Trigonal RhPt2Ni from first principles

RhPt2Ni was modelled from RhCo2Ni (P3m1; itself made from Co by substitution) by replacing Co by Pt.

Structure relaxed by PBE in the program VASP. Also run on that structure: r2SCAN (VASP). Relaxed separately: the machine-learned potential PET-OMat-S.

Computing times, on virtual CPUs of a shared server
Method | k-points | Work | Runs | Total CPU time
PBE (VASP) | 17×17×5 | 5 cells of 4 atoms, relaxed, with plasma energy | 32 | 18 h
r2SCAN (VASP) | 17×17×5 | 5 cells of 4 atoms, fixed geometry | 17 | 2.6 h
PET-OMat-S | n/a | 5 cells of 4 atoms, relaxed, some with phonons and elastic constants | 152 | 1.6 min
This crystal was computed as one of a series. A total includes any relaxation, mostly from another method's geometry, and further runs for band edges, spin states, other properties or references, whose cells and meshes can differ.

The plasma energy is the unscreened one, from the bands' slopes on the Fermi surface, which was sampled on a fine grid of its own, and not on the k-mesh. It is not the plasmon's energy, which is shifted by transitions between bands. Among metals that have been measured, Drude fits to optical data mostly come within 10% of such values for simple and noble metals. They are up to about 40% lower for transition metals and their compounds, and lower still for strongly correlated ones. The mean over directions is a root mean square. Spin-orbit coupling can matter with Pt: in tests on metals with 5d elements, it lowered the plasma energy by 5% typically and 17% at most. Bulk RhPt2Ni was computed with parallel spins. At its relaxed geometry under PBE, the lower of two antiparallel starts ends within 15 meV per magnetic atom, so the true order is left open.

Trigonal, P3m1 (No. 156), with a = 2.730 Å, c = 8.896 Å
Pt 1c (2/3, 1/3, 0.358), 1b (1/3, 2/3, 0.632)
Ni 1b (1/3, 2/3, 0.118)
Rh 1c (2/3, 1/3, 0.892)

At 0 K, PET-OMat-S finds no imaginary vibration in a supercell of 64 atoms. In PBE it is unstable against its elements.

Property | PBE | PET-OMat-S | r2SCAN
Formation energy (eV/atom) | 0.039 | 0.035 | n/a
Spin moment per atom (μB) | 0.52 | n/a | 0.73
Volume per atom (Å³) | 14.35 | 14.30 | n/a
Drude plasma energy (mean over directions), in eV | 6.42 | n/a | n/a

It has no band gap in PBE, and the states at the Fermi level are mainly Pt d, Ni d and Rh d.